Relaxed structures: FeCoNi3

Films of FeCoNi3 with (11-20) faces were cut to different thicknesses. Each has the bulk's composition, and bare surfaces. The in-plane lattice was held at the bulk's, and all atoms relaxed.

The (11-20) surface of FeCoNi3 (R3m), 4.9 Å film, spin-polarized, relaxed in PBEsol:
20
Lattice="10.1874 0 0 -0.5921 4.2124 0 0 0 16.6839" pbc="T T F"
Fe 8.086 0.418 6.512
Ni 3.874 1.245 6.603
Ni -0.288 2.125 6.617
Ni 5.706 2.944 6.615
Co 1.517 3.803 6.655
Ni 10.176 0.017 7.657
Ni 6.006 0.823 7.664
Co 1.809 1.69 7.681
Fe 7.788 2.524 7.691
Ni 3.599 3.366 7.679
Fe 8.084 0.418 8.993
Ni 3.895 1.26 9.005
Ni 9.88 2.123 9.027
Ni 5.71 2.929 9.02
Co 1.513 3.797 9.003
Co 1.813 1.697 10.029
Ni 0.008 0.019 10.067
Ni 6.002 0.837 10.069
Ni 3.578 3.352 10.081
Fe 7.79 2.524 10.172

The (11-20) surface of FeCoNi3 (R3m), 4.9 Å film, spin-polarized, relaxed in r2SCAN:
20
Lattice="10.287 0.0023 0 -0.5969 4.2469 0 0 0 16.6839" pbc="T T F"
Fe 8.171 0.425 6.424
Ni 3.928 1.254 6.609
Ni -0.288 2.169 6.623
Ni 5.767 2.946 6.623
Co 1.515 3.837 6.665
Ni 10.244 0.045 7.63
Ni 6.078 0.815 7.628
Co 1.829 1.7 7.673
Fe 7.863 2.546 7.665
Ni 3.642 3.386 7.669
Fe 8.161 0.422 9.019
Ni 3.94 1.263 9.015
Co 1.53 3.823 9.011
Ni 9.945 2.168 9.054
Ni 5.78 2.939 9.056
Co 1.814 1.714 10.019
Ni 0.01 0.045 10.061
Ni 6.066 0.823 10.061
Ni 3.63 3.378 10.074
Fe 7.872 2.548 10.26

The (11-20) surface of FeCoNi3 (R3m), 6.1 Å film, spin-polarized, relaxed in PBEsol:
25
Lattice="10.1874 0 0 -0.5921 4.2124 0 0 0 17.9119" pbc="T T F"
Fe 8.085 0.423 6.501
Ni 3.872 1.255 6.607
Ni -0.278 2.128 6.604
Ni 5.699 2.924 6.601
Co 1.512 3.802 6.642
Ni 10.177 0.026 7.684
Ni 6.008 0.809 7.684
Co 1.814 1.695 7.711
Fe 7.79 2.527 7.659
Ni 3.593 3.37 7.692
Fe 8.078 0.42 8.956
Ni 3.891 1.254 8.956
Ni -0.296 2.132 8.956
Ni 5.709 2.921 8.956
Co 1.514 3.796 8.956
Ni 10.177 0.026 10.228
Ni 6.008 0.809 10.228
Co 1.814 1.695 10.201
Ni 3.593 3.37 10.22
Fe 7.79 2.527 10.253
Ni 3.872 1.255 11.304
Ni -0.278 2.128 11.308
Ni 5.699 2.924 11.311
Co 1.512 3.802 11.27
Fe 8.085 0.423 11.411

The (11-20) surface of FeCoNi3 (R3m), 6.1 Å film, spin-polarized, relaxed in r2SCAN:
25
Lattice="10.287 0.0023 0 -0.5969 4.2469 0 0 0 17.9119" pbc="T T F"
Fe 8.154 0.441 6.428
Ni 3.919 1.258 6.612
Ni -0.281 2.157 6.602
Ni 5.756 2.939 6.594
Co 1.526 3.835 6.644
Fe 7.866 2.542 7.627
Ni 10.261 0.044 7.669
Ni 6.066 0.796 7.672
Co 1.836 1.715 7.693
Ni 3.641 3.396 7.691
Fe 8.153 0.438 8.956
Ni 3.935 1.257 8.956
Ni -0.304 2.163 8.956
Ni 5.774 2.931 8.956
Co 1.532 3.831 8.956
Ni 10.261 0.044 10.243
Ni 6.066 0.796 10.24
Co 1.836 1.715 10.219
Ni 3.641 3.396 10.221
Fe 7.866 2.542 10.285
Ni 3.919 1.258 11.3
Ni -0.281 2.157 11.31
Ni 5.756 2.939 11.318
Co 1.526 3.835 11.268
Fe 8.154 0.441 11.484

The (11-20) surface of FeCoNi3 (R3m), 7.4 Å film, spin-polarized, relaxed in PBEsol:
30
Lattice="10.1874 0 0 -0.5921 4.2124 0 0 0 19.1399" pbc="T T F"
Fe 8.089 0.413 6.51
Ni 3.878 1.253 6.602
Ni -0.285 2.123 6.603
Ni 5.693 2.934 6.61
Co 1.516 3.8 6.658
Ni 0.002 0.02 7.69
Ni 6 0.817 7.695
Co 1.808 1.692 7.694
Fe 7.792 2.524 7.67
Ni 3.59 3.371 7.717
Fe 8.082 0.425 8.922
Ni 3.887 1.257 8.955
Ni -0.295 2.129 8.974
Ni 5.709 2.929 8.974
Co 1.515 3.801 8.979
Ni 0.001 0.022 10.166
Ni 6.005 0.823 10.166
Co 1.811 1.695 10.161
Fe 7.786 2.531 10.218
Ni 3.591 3.363 10.185
Ni 3.886 1.265 11.423
Ni -0.294 2.126 11.449
Ni 5.704 2.924 11.445
Co 1.512 3.799 11.446
Fe 8.088 0.418 11.47
Ni 0.011 0.016 12.537
Ni 5.989 0.828 12.53
Co 1.812 1.694 12.482
Ni 3.582 3.359 12.538
Fe 7.793 2.519 12.63

The (11-20) surface of FeCoNi3 (R3m), 7.4 Å film, spin-polarized, relaxed in r2SCAN:
30
Lattice="10.287 0.0023 0 -0.5969 4.2469 0 0 0 19.1399" pbc="T T F"
Fe 8.171 0.428 6.411
Ni 3.924 1.251 6.607
Ni -0.295 2.156 6.593
Ni 5.745 2.948 6.6
Co 1.522 3.829 6.669
Fe 7.867 2.54 7.619
Ni 10.269 0.045 7.674
Ni 6.063 0.802 7.678
Co 1.83 1.715 7.676
Ni 3.634 3.389 7.715
Fe 8.158 0.437 8.911
Ni 3.945 1.256 8.943
Ni -0.301 2.165 8.959
Ni 5.766 2.937 8.961
Co 1.535 3.843 8.993
Co 1.833 1.72 10.147
Ni -0.003 0.042 10.181
Ni 6.065 0.814 10.179
Fe 7.859 2.561 10.229
Ni 3.646 3.38 10.197
Ni 3.932 1.266 11.425
Fe 8.165 0.417 11.521
Ni 9.97 2.168 11.465
Ni 5.765 2.926 11.462
Co 1.531 3.838 11.464
Ni 0.003 0.033 12.547
Ni 6.044 0.824 12.54
Co 1.821 1.706 12.471
Ni 3.626 3.375 12.533
Fe 7.872 2.552 12.729

The (11-20) surface of FeCoNi3 (R3m), 8.6 Å film, spin-polarized, relaxed in PBEsol:
35
Lattice="10.1874 0 0 -0.5921 4.2124 0 0 0 20.3679" pbc="T T F"
Fe 8.087 0.414 6.492
Ni 3.872 1.254 6.603
Ni -0.273 2.116 6.6
Ni 5.686 2.94 6.598
Co 1.515 3.798 6.645
Fe 7.789 2.525 7.638
Ni 0 0.014 7.678
Ni 5.998 0.824 7.681
Co 1.815 1.69 7.699
Ni 3.588 3.37 7.701
Fe 8.082 0.423 8.922
Ni 3.885 1.256 8.972
Ni -0.291 2.123 8.971
Ni 5.705 2.935 8.97
Co 1.515 3.798 8.96
Ni 0.004 0.017 10.184
Ni 6.006 0.83 10.184
Co 1.814 1.694 10.184
Fe 7.789 2.534 10.184
Ni 3.59 3.364 10.184
Fe 8.082 0.423 11.445
Ni 3.885 1.256 11.396
Ni -0.291 2.123 11.397
Ni 5.705 2.935 11.398
Co 1.515 3.798 11.408
Ni 0 0.014 12.69
Ni 5.998 0.824 12.687
Co 1.815 1.69 12.669
Fe 7.789 2.525 12.73
Ni 3.588 3.37 12.667
Co 1.515 3.798 13.723
Ni 3.872 1.254 13.765
Ni -0.273 2.116 13.767
Ni 5.686 2.94 13.77
Fe 8.087 0.414 13.876

The (11-20) surface of FeCoNi3 (R3m), 8.6 Å film, spin-polarized, relaxed in r2SCAN:
35
Lattice="10.287 0.0023 0 -0.5969 4.2469 0 0 0 20.3679" pbc="T T F"
Fe 8.174 0.42 6.396
Ni 3.923 1.26 6.599
Ni -0.273 2.142 6.592
Ni 5.737 2.963 6.586
Co 1.519 3.835 6.649
Fe 7.869 2.532 7.592
Ni 10.266 0.03 7.662
Ni 6.055 0.832 7.661
Co 1.835 1.713 7.691
Ni 3.634 3.381 7.694
Fe 8.157 0.43 8.9
Ni 3.93 1.259 8.975
Ni -0.297 2.154 8.963
Ni 5.764 2.949 8.973
Co 1.526 3.835 8.964
Ni -0.003 0.028 10.184
Ni 6.066 0.813 10.184
Co 1.831 1.721 10.184
Fe 7.873 2.552 10.184
Ni 3.636 3.402 10.184
Ni 3.93 1.259 11.393
Ni -0.297 2.154 11.405
Ni 5.764 2.949 11.395
Co 1.526 3.835 11.404
Fe 8.157 0.43 11.467
Ni 10.266 0.03 12.706
Ni 6.055 0.832 12.707
Co 1.835 1.713 12.677
Ni 3.634 3.381 12.674
Fe 7.869 2.532 12.776
Co 1.519 3.835 13.719
Ni 3.923 1.26 13.769
Ni -0.273 2.142 13.776
Ni 5.737 2.963 13.782
Fe 8.174 0.42 13.972
